Computed properties of LuOH (F-43m)

LuOH was built from HoOH (F-43m) by replacing Ho by La, then replacing La by Lu.

Method
We optimised the atoms and lattice with plane-wave PBEsol in VASP, keeping the symmetry. We then ran the hybrid HSE06 (VASP) on the result. For comparison we relaxed it with the machine-learned potential MACE-MPA-0 and r2SCAN (VASP).

Computing times, on virtual CPUs of a shared Intel Xeon server
Method | k-points | One run
PBEsol (VASP) | 9×9×9 | 12 s on 1 CPU
r2SCAN (VASP) | 9×9×9 | 36 s on 1 CPU
HSEsol (VASP) | 4×4×4 | 4.1 min on 1 CPU
HSE06 (VASP) | 4×4×4 | 3.4 min on 1 CPU
HSE06+BSE (VASP) | 9×9×9 | 15 min on 16 CPUs
MACE-MPA-0 | n/a | under 1 s on 1 CPU
One run is the wall time to compute the 3-atom cell from scratch, at fixed geometry with those k-points, plus any analysis of its bands, orbitals and charges, which differs between methods. Semilocal runs correct the energies, forces and stresses of HSEsol (VASP) and HSE06 (VASP) for a coarse k-mesh, and a single run's time leaves them out. The time of a method with +BSE in its name includes its semilocal bands and screening, but not the run whose gap it borrows.

The HSE06 k-mesh is coarse, which can put its gap about 0.1 eV off.

Structure
Cubic, F-43m (No. 216), with a = 5.126 Å
H 4d (1/4, 1/4, 3/4)
O 4c (1/4, 1/4, 1/4)
Lu 4a (0, 0, 0)

Lu has 4 H at 2.22 and 4 O at 2.22 Å.

Properties
Property | PBEsol | HSE06 | MACE-MPA-0 | r2SCAN
Band gap (eV) | 3.42 | 5.06 | n/a | 4.08
Formation energy (eV/atom) | −2.324 | n/a | −2.467 | −2.491
Volume per atom (Å³) | 11.22 | n/a | 11.34 | 11.44
Mean static permittivity | 15.9 | n/a | n/a | n/a
Bulk modulus (GPa) | 143 | n/a | 136 | 146
Harmonic-mean electron mass (m_e) | 0.555 | 0.561 | n/a | 0.591
Harmonic-mean hole mass (m_e) | 1.62 | 1.41 | n/a | 1.61
Mean electronic permittivity | 5.14 | n/a | n/a | n/a
Shear modulus (GPa) | 82 | n/a | 83 | 80

In PBEsol the gap is indirect; the valence edge is mainly O p, H s and Lu f; the conduction edge is mainly Lu d.

Experiment
The measured lattice constant a is 5.17159 Å (Zapp et al., 2021), while PBEsol gives 5.126 Å. The measured volume per atom is 11.53 Å³ at 295 K (Zapp et al., 2021), while PBEsol gives 11.22 Å³.

Stability
At 0 K, PBEsol finds no imaginary vibration at the zone centre.